Relaxed structures: Co8Pt

One point defect at a time was put into Co8Pt: Co vacancy (next to 11 Co and 1 Pt); H interstitial. The perfect cell has 27 atoms. Its lattice was held, and the atoms relaxed.

A neutral Co vacancy (next to 11 Co and 1 Pt) in Co8Pt (I4/mmm), 27-atom cell, spin-polarized, relaxed in r2SCAN:
{"group": "Imm2", "cell": {"a": 7.598, "b": 10.687, "c": 7.598}, "sites": [["Co", "2a", 0, 0, 0.3335], ["Co", "4c", 0.1626, 0.5, 0.5007], ["Co", "4c", 0.1724, 0.5, 0.8296], ["Co", "4c", 0.1743, 0.5, 0.1759], ["Co", "4d", 0, 0.3327, 0.3389], ["Co", "4d", 0, 0.3327, 0.6631], ["Co", "8e", 0.1606, 0.1654, 0.5002], ["Co", "8e", 0.1709, 0.1659, 0.1701], ["Co", "8e", 0.1734, 0.1692, 0.829], ["Pt", "2a", 0, 0, 0.9883], ["Pt", "4d", 0, 0.3349, 0.002]]}

A neutral Co vacancy (next to 11 Co and 1 Pt) in Co8Pt (I4/mmm), 27-atom cell, spin-polarized, relaxed in PBEsol:
{"group": "Imm2", "cell": {"a": 7.494, "b": 10.59, "c": 7.494}, "sites": [["Co", "2a", 0, 0, 0.3339], ["Co", "4c", 0.1614, 0.5, 0.5013], ["Co", "4c", 0.1741, 0.5, 0.8285], ["Co", "4c", 0.1764, 0.5, 0.1756], ["Co", "4d", 0, 0.3325, 0.6619], ["Co", "4d", 0, 0.3339, 0.3411], ["Co", "8e", 0.1593, 0.1652, 0.4999], ["Co", "8e", 0.1728, 0.1656, 0.172], ["Co", "8e", 0.1757, 0.169, 0.8271], ["Pt", "2a", 0, 0, 0.9888], ["Pt", "4d", 0, 0.3341, 0.002]]}

A neutral H interstitial in Co8Pt (I4/mmm), 27-atom cell, spin-polarized, relaxed in r2SCAN:
{"group": "Fmm2", "cell": {"a": 10.687, "b": 10.746, "c": 10.746}, "sites": [["Co", "4a", 0, 0, 0.0022], ["Co", "4a", 0, 0, 0.6625], ["Co", "8c", 0, 0.1695, 0.5042], ["Co", "8c", 0, 0.1722, 0.8347], ["Co", "8c", 0, 0.1726, 0.1653], ["Co", "8d", 0.1666, 0, 0.5075], ["Co", "8d", 0.1699, 0, 0.1611], ["Co", "16e", 0.1669, 0.1693, 0.0034], ["Co", "16e", 0.167, 0.1727, 0.3348], ["Co", "16e", 0.167, 0.1692, 0.6654], ["H", "4a", 0, 0, 0.1612], ["Pt", "4a", 0, 0, 0.3389], ["Pt", "8d", 0.1677, 0, 0.8342]]}

A neutral H interstitial in Co8Pt (I4/mmm), 27-atom cell, spin-polarized, relaxed in PBEsol:
{"group": "Fmm2", "cell": {"a": 10.59, "b": 10.598, "c": 10.598}, "sites": [["Co", "4a", 0, 0, 0.0014], ["Co", "4a", 0, 0, 0.6612], ["Co", "8c", 0, 0.1704, 0.505], ["Co", "8c", 0, 0.1721, 0.1654], ["Co", "8c", 0, 0.1732, 0.8346], ["Co", "8d", 0.1667, 0, 0.5088], ["Co", "8d", 0.1691, 0, 0.1609], ["Co", "16e", 0.1669, 0.1741, 0.3351], ["Co", "16e", 0.1669, 0.17, 0.665], ["Co", "16e", 0.167, 0.1698, 0.0039], ["H", "4a", 0, 0, 0.158], ["Pt", "4a", 0, 0, 0.3394], ["Pt", "8d", 0.1678, 0, 0.8339]]}
